Relaxed structures: VO2

In VO2, every V atom was replaced by Si, Ti or Hf. Each began in the structure of VO2, and the atoms and the lattice relaxed within its symmetry.

TiO2 (P42/mnm), held on the lattice of VO2, relaxed in PBEsol (Quantum ESPRESSO):
{"group": "P4_2/mnm", "cell": {"a": 4.537, "c": 2.805}, "sites": [["O", "4f", 0.1988, 0.8012, 0.5], ["Ti", "2a", 0, 0, 0]]}
